Relaxed structures: Mg2ZnO3

The amount of Cu in Mg2ZnO3 was varied, by putting it in place of one Mg atom (site 2 of 3) in cells of 36 and 12 atoms. In each cell the atoms and the lattice relaxed.

Cu substituting for Mg (site 2 of 3) in Mg2ZnO3 (P-6m2), 8.33% Cu, spin-polarized, relaxed in r2SCAN (VASP):
{"group": "P31m", "cell": {"a": 6.037, "c": 12.641}, "sites": [["Cu", "1a", 0, 0, 0.165], ["Mg", "1a", 0, 0, 0.5001], ["Mg", "1a", 0, 0, 0.8332], ["Mg", "2b", "1/3", "2/3", 0.1664], ["Mg", "2b", "1/3", "2/3", 0.4991], ["Mg", "2b", "1/3", "2/3", 0.835], ["Mg", "3c", 0, 0.3344, 0.002], ["O", "1a", 0, 0, 0.0045], ["O", "1a", 0, 0, 0.3268], ["O", "1a", 0, 0, 0.6675], ["O", "2b", "1/3", "2/3", 0.3334], ["O", "2b", "1/3", "2/3", 0.6678], ["O", "2b", "1/3", "2/3", 0.9996], ["O", "3c", 0, 0.3313, 0.8372], ["O", "3c", 0, 0.3315, 0.4995], ["O", "3c", 0, 0.3431, 0.1639], ["Zn", "3c", 0, 0.3335, 0.6678], ["Zn", "3c", 0, 0.3341, 0.3298]]}

Cu substituting for Mg (site 2 of 3) in Mg2ZnO3 (P-6m2), 8.33% Cu, spin-polarized, relaxed in PBE (VASP):
{"group": "P31m", "cell": {"a": 6.106, "c": 12.833}, "sites": [["Cu", "1a", 0, 0, 0.1641], ["Mg", "1a", 0, 0, 0.501], ["Mg", "1a", 0, 0, 0.8327], ["Mg", "2b", "1/3", "2/3", 0.1663], ["Mg", "2b", "1/3", "2/3", 0.4988], ["Mg", "2b", "1/3", "2/3", 0.8353], ["Mg", "3c", 0, 0.3344, 0.0022], ["O", "1a", 0, 0, 0.0043], ["O", "1a", 0, 0, 0.3261], ["O", "1a", 0, 0, 0.6678], ["O", "2b", "1/3", "2/3", 0.3334], ["O", "2b", "1/3", "2/3", 0.668], ["O", "2b", "1/3", "2/3", 0.9993], ["O", "3c", 0, 0.331, 0.8375], ["O", "3c", 0, 0.3312, 0.4996], ["O", "3c", 0, 0.3445, 0.1635], ["Zn", "3c", 0, 0.3339, 0.6682], ["Zn", "3c", 0, 0.3339, 0.3295]]}

Cu substituting for Mg (site 2 of 3) in Mg2ZnO3 (P-6m2), 25% Cu, spin-polarized, relaxed in r2SCAN (VASP):
12
Lattice="3.028 0 -1.7482 -3.028 0 -1.7482 0 12.5566 0" pbc="T T T"
O -1.009 2.031 -1.748
Mg 1.009 2.075 -1.748
Zn -1.009 4.171 -1.748
O 1.009 4.17 -1.748
O -1.009 6.291 -1.748
Mg 1.009 6.296 -1.748
Zn -1.009 8.44 -1.748
O 1.009 8.414 -1.748
O -1.009 10.493 -1.748
Cu 1.009 10.485 -1.748
Mg -1.009 12.5 -1.748
O 1.009 12.531 -1.748

Cu substituting for Mg (site 2 of 3) in Mg2ZnO3 (P-6m2), 25% Cu, spin-polarized, relaxed in PBE (VASP):
12
Lattice="3.0518 0 -1.762 -3.0518 0 -1.762 0 12.8338 0" pbc="T T T"
O -1.017 2.078 -1.762
Mg 1.017 2.129 -1.762
Zn -1.017 4.261 -1.762
O 1.017 4.257 -1.762
O -1.017 6.418 -1.762
Mg 1.017 6.424 -1.762
Zn -1.017 8.62 -1.762
O 1.017 8.581 -1.762
O -1.017 10.731 -1.762
Cu 1.017 10.723 -1.762
Mg -1.017 12.786 -1.762
O 1.017 12.828 -1.762
